Computed properties of Mn4Fe5Si3 (Imm2)

Mn4Fe5Si3 was derived from Fe3Si (Fm-3m) by replacing 44.4% of the Fe by Co in an ordered pattern, then replacing Co by Mn.

How was it computed?
Structure relaxed by r2SCAN in a DFT program. Relaxed separately: the hybrid HSE06 and PBEsol.

Computing times, on virtual CPUs of a shared AMD EPYC server
Method | k-points | One run
r2SCAN | 8×8×8 | 3 min on 4 CPUs
PBEsol | 8×8×8 | 3.7 min on 2 CPUs
r2SCAN (second run) | 8×8×8 | 2.5 min on 2 CPUs
HSE06 | 8×8×8 | 4.5 min on 16 CPUs
HISS | 8×8×8 | 4.7 min on 16 CPUs
PBEsol+DMFT (w2dynamics) | 8×8×8 | not given
One run is the wall time to compute the 12-atom cell from scratch, at fixed geometry with those k-points, plus any analysis of its bands, orbitals and charges, which differs between methods. DMFT's k-points and times are for primitive cells, which can have fewer atoms, and one run covers its bands and all the iterations of its loop.

r2SCAN tends to overstate a metal's moments. The formation energy's elemental references include antiferromagnetic fcc Mn. HSE06 tends to make a metal's bands too wide and its moments too large, so a GGA is often nearer to measurement. The density of states is a broadened average over interpolated bands, and can be 20% or more from the value at the Fermi level itself. Bulk Mn4Fe5Si3 was computed with parallel spins. At its relaxed geometry under PBEsol, one antiparallel start ends within 15 meV per magnetic atom, so the true order is left open. That test may not hold for r2SCAN, which finds much larger moments.

What does the calculation predict?
Formation energy (eV/atom): r2SCAN gives −0.201, HSE06 gives −0.059, PBEsol gives −0.348
Spin moment per atom (μB): r2SCAN gives 2.05, HSE06 gives 2.32, PBEsol gives 0.64
Volume per atom (Å³): r2SCAN gives 11.96, HSE06 gives 12.74, PBEsol gives 10.54
Density of states within 0.4 eV of E_F (states/eV per atom): r2SCAN gives 0.60, HSE06 gives 0.33, PBEsol gives 0.96

It has no band gap in r2SCAN, and the states at the Fermi level are mainly Mn d and Fe d. It has none in HSE06 or HISS either. Dynamical mean-field theory (PBEsol+DMFT in w2dynamics; U = 6.6 eV and J = 0.82 eV on Fe d; U = 6 eV and J = 0.76 eV on Mn d) describes the paramagnet at 600 K. Such results depend on U and J. The paramagnet is a bad metal, in which d electrons of Fe scatter too strongly to form quasiparticles, so it has no mass enhancement. It has unscreened d moments of up to 2.3 μB.

What is known of its stability?
At 0 K, the machine-learned potential SevenNet-0 finds no imaginary vibration in a supercell of 24 atoms.

Where are the atoms?
The crystal is orthorhombic, Imm2 (No. 44), with a = 4.071 Å, b = 12.213 Å, c = 5.772 Å. Its sites are Si 4d (0, 0.3321, 0.503), 2a (0, 0, 0.493); Fe 4d (0, 0.3304, 0.995), 2a (0, 0, 0.011), 4d (0, 0.1681, 0.250); Mn 4d (0, 0.1643, 0.750), 2b (1/2, 0, 0.250), 2b (0, 1/2, 0.249).